Relaxed structures: Cd4SSeTe2

In Cd4SSeTe2, a fraction x of the Cd atoms was replaced by Zn. Every composition used one cell of 8 atoms with 4 of these sites, and the atoms and the lattice relaxed.

Cd4SSeTe2 (I-42m), relaxed in HSE06 (our DFT code):
{"group": "I-42m", "cell": {"a": 6.296, "c": 12.544}, "sites": [["Cd", "8i", 0.2426, 0.2426, 0.6134], ["S", "2b", 0, 0, 0.5], ["Se", "2a", 0, 0, 0], ["Te", "4d", 0, 0.5, 0.25]]}

Cd4SSeTe2 (I-42m), relaxed in PBEsol+D3(BJ)+U (VASP):
{"group": "I-42m", "cell": {"a": 6.171, "c": 12.257}, "sites": [["Cd", "8i", 0.2424, 0.2424, 0.613], ["S", "2b", 0, 0, 0.5], ["Se", "2a", 0, 0, 0], ["Te", "4d", 0, 0.5, 0.25]]}

Cd4SSeTe2 (I-42m), relaxed in revPBE0 (our DFT code):
{"group": "I-42m", "cell": {"a": 6.336, "c": 12.63}, "sites": [["Cd", "8i", 0.2426, 0.2426, 0.6135], ["S", "2b", 0, 0, 0.5], ["Se", "2a", 0, 0, 0], ["Te", "4d", 0, 0.5, 0.25]]}

Cd4SSeTe2 (I-42m), relaxed in LDA (SIESTA):
{"group": "I-42m", "cell": {"a": 6.195, "c": 12.315}, "sites": [["Cd", "8i", 0.2417, 0.2417, 0.6132], ["S", "2b", 0, 0, 0.5], ["Se", "2a", 0, 0, 0], ["Te", "4d", 0, 0.5, 0.25]]}

ZnCd3SSeTe2 (Cm), relaxed in HSE06 (our DFT code):
{"group": "Cm", "cell": {"a": 8.713, "b": 8.798, "c": 7.524, "beta": 125.19}, "sites": [["Cd", "2a", 0.141, 0, 0.7666], ["Cd", "4b", 0.1137, 0.2571, 0.2253], ["S", "2a", 0.0074, 0.5, 0.9905], ["Se", "2a", 0.4826, 0.5, 0.9907], ["Te", "4b", 0.0057, 0.2632, 0.5117], ["Zn", "2a", 0.1302, 0.5, 0.7783]]}

ZnCd3SSeTe2 (Cm), relaxed in PBEsol (our DFT code):
{"group": "Cm", "cell": {"a": 8.615, "b": 8.705, "c": 7.437, "beta": 125.21}, "sites": [["Cd", "2a", 0.1413, 0, 0.7671], ["Cd", "4b", 0.1135, 0.2573, 0.2247], ["S", "2a", 0.0077, 0.5, 0.99], ["Se", "2a", 0.4817, 0.5, 0.99], ["Te", "4b", 0.0062, 0.2639, 0.5124], ["Zn", "2a", 0.13, 0.5, 0.7786]]}

ZnCd3SSeTe2 (Cm), relaxed in r2SCAN (our DFT code):
{"group": "Cm", "cell": {"a": 8.697, "b": 8.793, "c": 7.496, "beta": 125.24}, "sites": [["Cd", "2a", 0.3586, 0.5, 0.2323], ["Cd", "4b", 0.3866, 0.2429, 0.7755], ["S", "2a", 0.4917, 0, 0.0104], ["Se", "2a", 0.0189, 0, 0.0098], ["Te", "4b", 0.4938, 0.2362, 0.4873], ["Zn", "2a", 0.3699, 0, 0.222]]}

ZnCd3SSeTe2 (Cm), relaxed in revPBE0 (our DFT code):
{"group": "Cm", "cell": {"a": 8.768, "b": 8.852, "c": 7.573, "beta": 125.18}, "sites": [["Cd", "2a", 0.3593, 0.5, 0.2339], ["Cd", "4b", 0.3862, 0.243, 0.7745], ["S", "2a", 0.4925, 0, 0.0095], ["Se", "2a", 0.0173, 0, 0.0093], ["Te", "4b", 0.4943, 0.2369, 0.4883], ["Zn", "2a", 0.3698, 0, 0.2217]]}

Zn2Cd2SSeTe2 (Fmm2), relaxed in PBEsol (our DFT code):
{"group": "Fmm2", "cell": {"a": 8.392, "b": 8.538, "c": 12.057}, "sites": [["Cd", "8c", 0, 0.2429, 0.3881], ["S", "4a", 0, 0, 0.51], ["Se", "4a", 0, 0, 0.01], ["Te", "8b", 0.25, 0.25, 0.238], ["Zn", "8d", 0.2403, 0, 0.6139]]}

Zn2Cd2SSeTe2 (Fmm2), relaxed in r2SCAN (our DFT code):
{"group": "Fmm2", "cell": {"a": 8.46, "b": 8.612, "c": 12.163}, "sites": [["Cd", "8c", 0, 0.2429, 0.3881], ["S", "4a", 0, 0, 0.5104], ["Se", "4a", 0, 0, 0.0099], ["Te", "8b", 0.25, 0.25, 0.2377], ["Zn", "8d", 0.2406, 0, 0.614]]}

Zn2Cd2SSeTe2 (Fmm2), relaxed in PBEsol+D3(BJ)+U (VASP):
{"group": "Fmm2", "cell": {"a": 8.271, "b": 8.434, "c": 11.889}, "sites": [["Cd", "8c", 0, 0.243, 0.3883], ["S", "4a", 0, 0, 0.5114], ["Se", "4a", 0, 0, 0.0116], ["Te", "8b", 0.25, 0.25, 0.2368], ["Zn", "8d", 0.24, 0, 0.6134]]}

Zn2Cd2SSeTe2 (Fmm2), relaxed in revPBE0 (our DFT code):
{"group": "Fmm2", "cell": {"a": 8.553, "b": 8.688, "c": 12.271}, "sites": [["Cd", "8c", 0, 0.2432, 0.3876], ["S", "4a", 0, 0, 0.5095], ["Se", "4a", 0, 0, 0.0093], ["Te", "8b", 0.25, 0.25, 0.2387], ["Zn", "8d", 0.2406, 0, 0.6143]]}

Zn2Cd2SSeTe2 (Fmm2), relaxed in LDA (SIESTA):
{"group": "Fmm2", "cell": {"a": 8.381, "b": 8.512, "c": 12.007}, "sites": [["Cd", "8c", 0, 0.2421, 0.3879], ["S", "4a", 0, 0, 0.5092], ["Se", "4a", 0, 0, 0.0094], ["Te", "8b", 0.25, 0.25, 0.2391], ["Zn", "8d", 0.2395, 0, 0.6136]]}

Zn3CdSSeTe2 (Cm), relaxed in HSE06 (our DFT code):
{"group": "Cm", "cell": {"a": 8.48, "b": 8.427, "c": 7.279, "beta": 125.43}, "sites": [["Cd", "2a", 0.1437, 0, 0.7728], ["S", "2a", 0.0174, 0.5, 0.0096], ["Se", "2a", 0.4918, 0.5, 0.0094], ["Te", "4b", 0.4941, 0.2379, 0.4887], ["Zn", "2a", 0.1307, 0.5, 0.7776], ["Zn", "4b", 0.1141, 0.2589, 0.2266]]}

Zn3CdSSeTe2 (Cm), relaxed in PBEsol (our DFT code):
{"group": "Cm", "cell": {"a": 8.382, "b": 8.325, "c": 7.189, "beta": 125.46}, "sites": [["Cd", "2a", 0.1445, 0, 0.7739], ["S", "2a", 0.0183, 0.5, 0.01], ["Se", "2a", 0.4914, 0.5, 0.01], ["Te", "4b", 0.4938, 0.2374, 0.4881], ["Zn", "2a", 0.1304, 0.5, 0.7778], ["Zn", "4b", 0.1139, 0.2593, 0.226]]}

Zn3CdSSeTe2 (Cm), relaxed in revPBE0 (our DFT code):
{"group": "Cm", "cell": {"a": 8.53, "b": 8.478, "c": 7.324, "beta": 125.41}, "sites": [["Cd", "2a", 0.1434, 0, 0.7722], ["S", "2a", 0.0174, 0.5, 0.0095], ["Se", "2a", 0.4918, 0.5, 0.0093], ["Te", "4b", 0.4941, 0.2379, 0.4888], ["Zn", "2a", 0.1308, 0.5, 0.7777], ["Zn", "4b", 0.1143, 0.2589, 0.2269]]}

Zn4SSeTe2 (I-42m), relaxed in HSE06 (our DFT code):
{"group": "I-42m", "cell": {"a": 5.866, "c": 11.675}, "sites": [["S", "2b", 0, 0, 0.5], ["Se", "2a", 0, 0, 0], ["Te", "4d", 0, 0.5, 0.25], ["Zn", "8i", 0.2414, 0.2414, 0.6128]]}

Zn4SSeTe2 (I-42m), relaxed in PBEsol+D3(BJ)+U (VASP):
{"group": "I-42m", "cell": {"a": 5.701, "c": 11.318}, "sites": [["S", "2b", 0, 0, 0.5], ["Se", "2a", 0, 0, 0], ["Te", "4d", 0, 0.5, 0.25], ["Zn", "8i", 0.2407, 0.2407, 0.6117]]}

Zn4SSeTe2 (I-42m), relaxed in revPBE0 (our DFT code):
{"group": "I-42m", "cell": {"a": 5.9, "c": 11.746}, "sites": [["S", "2b", 0, 0, 0.5], ["Se", "2a", 0, 0, 0], ["Te", "4d", 0, 0.5, 0.25], ["Zn", "8i", 0.2414, 0.2414, 0.6129]]}
